Relaxed structures: MnFeP2S6

In a sheet of MnFeP2S6, every S atom was replaced by O, Se or Te. Each began in the structure of MnFeP2S6, and the atoms and the in-plane lattice relaxed within its symmetry.

A sheet of MnFeP2S6, spin-polarized, relaxed in PBEsol (Quantum ESPRESSO):
10
Lattice="5.8654 -0.0029 0 -2.9301 5.081 0 0 0 16.1409" pbc="T T F"
S 3.877 0.023 6.507
S 1.017 1.709 6.507
S 3.907 3.343 6.507
P 0 0 6.977
Fe 2.934 1.692 8.07
Mn 0.002 3.386 8.07
P 0 0 9.164
S 1.989 0.024 9.634
S 4.85 1.707 9.634
S 1.962 3.344 9.634

A sheet of MnFeP2O6, spin-polarized, relaxed in PBEsol (Quantum ESPRESSO):
10
Lattice="5.0057 -0.0025 0 -2.5007 4.3363 0 0 0 15.5923" pbc="T T F"
O 3.484 0.041 6.457
O 0.798 1.296 6.457
O 3.228 2.995 6.457
P 0 0 6.763
Fe 2.504 1.444 7.796
Mn 0.001 2.89 7.796
P 0 0 8.829
O 1.521 0.042 9.135
O 4.209 1.294 9.135
O 1.781 2.995 9.135

A sheet of MnFeP2Se6, spin-polarized, relaxed in PBEsol (Quantum ESPRESSO) (doubtful: the run may have ended in a false, metastable or unconverged electronic or spin state):
10
Lattice="6.1806 -0.0031 0 -3.0876 5.3541 0 0 0 16.3344" pbc="T T F"
Se 4.023 0.025 6.537
Se 1.103 1.855 6.537
Se 4.147 3.468 6.537
P 0 0 7.06
Fe 3.091 1.783 8.167
Mn 0.002 3.568 8.167
P 0 0 9.274
Se 2.158 0.026 9.798
Se 5.079 1.853 9.798
Se 2.037 3.469 9.798

A sheet of MnFeP2Te6, spin-polarized, relaxed in PBEsol (Quantum ESPRESSO):
10
Lattice="6.6571 -0.0033 0 -3.3257 5.7669 0 0 0 16.6287" pbc="T T F"
Te 4.189 0.166 6.674
Te 1.381 2.053 6.674
Te 4.419 3.541 6.674
P 0 0 7.218
Fe 3.33 1.92 8.314
Mn 0.002 3.844 8.314
P 0 0 9.411
Te 2.469 0.167 9.955
Te 5.279 2.051 9.955
Te 2.242 3.542 9.955

A sheet of MnFeP2Se6, held on the lattice of MnFeP2S6, spin-polarized, relaxed in PBEsol (Quantum ESPRESSO):
10
Lattice="5.864 -0.0029 0 -2.9294 5.0798 0 0 0 16.1409" pbc="T T F"
Se 3.724 0.123 6.444
Se 1.179 1.791 6.444
Se 3.896 3.161 6.444
P 0 0 6.97
Fe 2.933 1.691 8.07
Mn 0.002 3.386 8.07
P 0 0 9.171
Se 2.14 0.123 9.697
Se 4.687 1.789 9.697
Se 1.971 3.161 9.697
